Relaxed structures: Bi2Se2Te

Biaxial strain was applied to Bi2Se2Te in the (0001) plane. Positive strain is tensile. The atoms and the rest of the lattice relaxed, so that the only stress is the imposed one.

Bi2Se2Te (R3m), relaxed in HSE06+D3 (VASP):
{"group": "R3m", "cell": {"a": 4.21, "c": 30.013}, "sites": [["Bi", "3a", 0, 0, 0.0012], ["Bi", "3a", 0, 0, 0.2087], ["Se", "3a", 0, 0, 0.6041], ["Se", "3a", 0, 0, 0.8251], ["Te", "3a", 0, 0, 0.3935]]}

Bi2Se2Te (R3m), relaxed in rev-vdW-DF2 (Quantum ESPRESSO):
{"group": "R3m", "cell": {"a": 4.252, "c": 29.502}, "sites": [["Bi", "3a", 0, 0, 0.0024], ["Bi", "3a", 0, 0, 0.2075], ["Se", "3a", 0, 0, 0.6039], ["Se", "3a", 0, 0, 0.822], ["Te", "3a", 0, 0, 0.3968]]}

Bi2Se2Te (R3m), +1% biaxial strain in the (0001) plane, relaxed in HSE06+D3 (VASP):
{"group": "R3m", "cell": {"a": 4.252, "c": 29.698}, "sites": [["Bi", "3a", 0, 0, 0.0012], ["Bi", "3a", 0, 0, 0.2086], ["Se", "3a", 0, 0, 0.6041], ["Se", "3a", 0, 0, 0.8251], ["Te", "3a", 0, 0, 0.3936]]}

Bi2Se2Te (R3m), +1% biaxial strain in the (0001) plane, relaxed in rev-vdW-DF2 (Quantum ESPRESSO):
{"group": "R3m", "cell": {"a": 4.294, "c": 29.168}, "sites": [["Bi", "3a", 0, 0, 0.0025], ["Bi", "3a", 0, 0, 0.2074], ["Se", "3a", 0, 0, 0.6038], ["Se", "3a", 0, 0, 0.8219], ["Te", "3a", 0, 0, 0.3969]]}

Bi2Se2Te (R3m), +1% biaxial strain in the (0001) plane, relaxed in r2SCAN+D3(BJ) (VASP):
{"group": "R3m", "cell": {"a": 4.265, "c": 29.616}, "sites": [["Bi", "3a", 0, 0, 0.7917], ["Bi", "3a", 0, 0, 0.9985], ["Se", "3a", 0, 0, 0.1757], ["Se", "3a", 0, 0, 0.396], ["Te", "3a", 0, 0, 0.6055]]}

Bi2Se2Te (R3m), +2% biaxial strain in the (0001) plane, relaxed in HSE06+D3 (VASP):
{"group": "R3m", "cell": {"a": 4.294, "c": 29.397}, "sites": [["Bi", "3a", 0, 0, 0.7915], ["Bi", "3a", 0, 0, 0.9987], ["Se", "3a", 0, 0, 0.1748], ["Se", "3a", 0, 0, 0.396], ["Te", "3a", 0, 0, 0.6064]]}

Bi2Se2Te (R3m), +2% biaxial strain in the (0001) plane, relaxed in rev-vdW-DF2 (Quantum ESPRESSO):
{"group": "R3m", "cell": {"a": 4.337, "c": 28.829}, "sites": [["Bi", "3a", 0, 0, 0.0026], ["Bi", "3a", 0, 0, 0.2072], ["Se", "3a", 0, 0, 0.6038], ["Se", "3a", 0, 0, 0.8219], ["Te", "3a", 0, 0, 0.397]]}

Bi2Se2Te (R3m), +2% biaxial strain in the (0001) plane, relaxed in r2SCAN+D3(BJ) (VASP):
{"group": "R3m", "cell": {"a": 4.308, "c": 29.273}, "sites": [["Bi", "3a", 0, 0, 0.7919], ["Bi", "3a", 0, 0, 0.9984], ["Se", "3a", 0, 0, 0.1757], ["Se", "3a", 0, 0, 0.3961], ["Te", "3a", 0, 0, 0.6054]]}

Bi2Se2Te (R3m), +3% biaxial strain in the (0001) plane, relaxed in HSE06+D3 (VASP):
{"group": "R3m", "cell": {"a": 4.336, "c": 29.026}, "sites": [["Bi", "3a", 0, 0, 0.7918], ["Bi", "3a", 0, 0, 0.9985], ["Se", "3a", 0, 0, 0.1749], ["Se", "3a", 0, 0, 0.3961], ["Te", "3a", 0, 0, 0.6062]]}

Bi2Se2Te (R3m), +3% biaxial strain in the (0001) plane, relaxed in rev-vdW-DF2 (Quantum ESPRESSO):
{"group": "R3m", "cell": {"a": 4.379, "c": 28.475}, "sites": [["Bi", "3a", 0, 0, 0.0028], ["Bi", "3a", 0, 0, 0.207], ["Se", "3a", 0, 0, 0.6037], ["Se", "3a", 0, 0, 0.8219], ["Te", "3a", 0, 0, 0.3972]]}

Bi2Se2Te (R3m), +3% biaxial strain in the (0001) plane, relaxed in r2SCAN+D3(BJ) (VASP):
{"group": "R3m", "cell": {"a": 4.35, "c": 28.926}, "sites": [["Bi", "3a", 0, 0, 0.792], ["Bi", "3a", 0, 0, 0.9983], ["Se", "3a", 0, 0, 0.1757], ["Se", "3a", 0, 0, 0.3962], ["Te", "3a", 0, 0, 0.6052]]}

Bi2Se2Te (R3m), +3% biaxial strain in the (0001) plane, other dimensions held, relaxed in HSE06+D3 (VASP):
{"group": "R3m", "cell": {"a": 4.336, "c": 30.011}, "sites": [["Bi", "3a", 0, 0, 0.0001], ["Bi", "3a", 0, 0, 0.7902], ["Se", "3a", 0, 0, 0.1717], ["Se", "3a", 0, 0, 0.3958], ["Te", "3a", 0, 0, 0.6095]]}

Bi2Se2Te (R3m), +3% biaxial strain in the (0001) plane, other dimensions held, relaxed in rev-vdW-DF2 (Quantum ESPRESSO):
{"group": "R3m", "cell": {"a": 4.379, "c": 29.512}, "sites": [["Bi", "3a", 0, 0, 0.0012], ["Bi", "3a", 0, 0, 0.2084], ["Se", "3a", 0, 0, 0.604], ["Se", "3a", 0, 0, 0.8249], ["Te", "3a", 0, 0, 0.3941]]}

Bi2Se2Te (R3m), +3% biaxial strain in the (0001) plane, other dimensions held, relaxed in r2SCAN+D3(BJ) (VASP):
{"group": "R3m", "cell": {"a": 4.35, "c": 29.945}, "sites": [["Bi", "3a", 0, 0, 0.7906], ["Bi", "3a", 0, 0, 0.9998], ["Se", "3a", 0, 0, 0.1728], ["Se", "3a", 0, 0, 0.3959], ["Te", "3a", 0, 0, 0.6084]]}
